Relaxed structures: Ba2TiTaO6

In Ba2TiTaO6, every Ba atom was replaced by Ca, Sr or Pb. Each began in the structure of Ba2TiTaO6, and the atoms and the lattice relaxed within its symmetry.

Pb2TiTaO6 (P4/mmm), relaxed in PBEsol (VASP):
{"group": "P4/mmm", "cell": {"a": 3.988, "c": 7.983}, "sites": [["O", "2e", 0, 0.5, 0.5], ["O", "2f", 0, 0.5, 0], ["O", "2g", 0, 0, 0.2496], ["Pb", "2h", 0.5, 0.5, 0.227], ["Ta", "1b", 0, 0, 0.5], ["Ti", "1a", 0, 0, 0]]}

Pb2TiTaO6 (P4/mmm), held on the lattice of Ba2TiTaO6, spin-polarized, relaxed in PBEsol (VASP):
{"group": "P4/mmm", "cell": {"a": 4.039, "c": 8.089}, "sites": [["O", "2e", 0, 0.5, 0.5], ["O", "2f", 0, 0.5, 0], ["O", "2g", 0, 0, 0.2511], ["Pb", "2h", 0.5, 0.5, 0.2257], ["Ta", "1b", 0, 0, 0.5], ["Ti", "1a", 0, 0, 0]]}
